Hexagonal TiNi5 from first principles

TiNi5 was modelled from TaNi5 (Cmmm) by replacing Ta by Ti, then relaxing it anew from a structure of space group P63/mmc.

The geometry is from r2SCAN (our DFT code, 500 eV cutoff) under symmetry constraints. Single-point runs followed with the hybrid HSE06 (our DFT code).

Computing times, on virtual CPUs of a shared AMD EPYC server
Method | k-points | One run
r2SCAN (our DFT code) | 8×8×2 | 59 s on 2 CPUs
r2SCAN (VASP) | 8×8×2 | not given
TM (VASP) | 8×8×2 | not given
r2SCAN+rVV10 (our DFT code) | 8×8×2 | 47 s on 2 CPUs
HSE06 (our DFT code) | 8×8×2 | 75 s on 16 CPUs
One run is the wall time to compute the 24-atom cell from scratch, at fixed geometry with those k-points, plus any analysis of its bands, orbitals and charges, which differs between methods.

A machine-learned potential finds that this structure, once disturbed, distorts and gains at least 78 meV per atom. The properties listed below are for a state with no moment on Ni. HSE06 tends to make a metal's bands too wide and its moments too large, so a GGA is often nearer to measurement. The density of states is a broadened average over interpolated bands, and can be 20% or more from the value at the Fermi level itself.

Property | Method and value
Formation energy (eV/atom) | r2SCAN gives −0.151
Volume per atom (Å³) | r2SCAN gives 11.45
Density of states within 0.4 eV of E_F (states/eV per atom) | r2SCAN gives 1.21, HSE06 gives 0.75

It has no band gap in r2SCAN, and the states at the Fermi level are mainly Ni d. It has none in HSE06 either.

At 0 K, PBEsol in our DFT code finds a vibration that is very soft or unstable. In r2SCAN another structure, of space group Cmmm, lies 111 meV/atom lower.

The crystal is hexagonal (P63/mmc). Its primitive cell in POSCAR format:
TiNi5
1.0
4.5857 0 0
-2.2929 3.9713 0
0 0 15.084
Ni Ti
20 4
Direct
0 0 0.0919
0 0 0.9081
0 0 0.5919
0 0 0.4081
0.3333 0.6667 0.6254
0.6667 0.3333 0.3746
0.6667 0.3333 0.1254
0.3333 0.6667 0.8746
0.5 0 0
0.5 0.5 0.5
0 0.5 0
0.5 0 0.5
0.5 0.5 0
0 0.5 0.5
0.8368 0.6737 0.25
0.1632 0.3263 0.75
0.1632 0.8368 0.75
0.8368 0.1632 0.25
0.3263 0.1632 0.25
0.6737 0.8368 0.75
0.3333 0.6667 0.1497
0.6667 0.3333 0.8503
0.6667 0.3333 0.6497
0.3333 0.6667 0.3503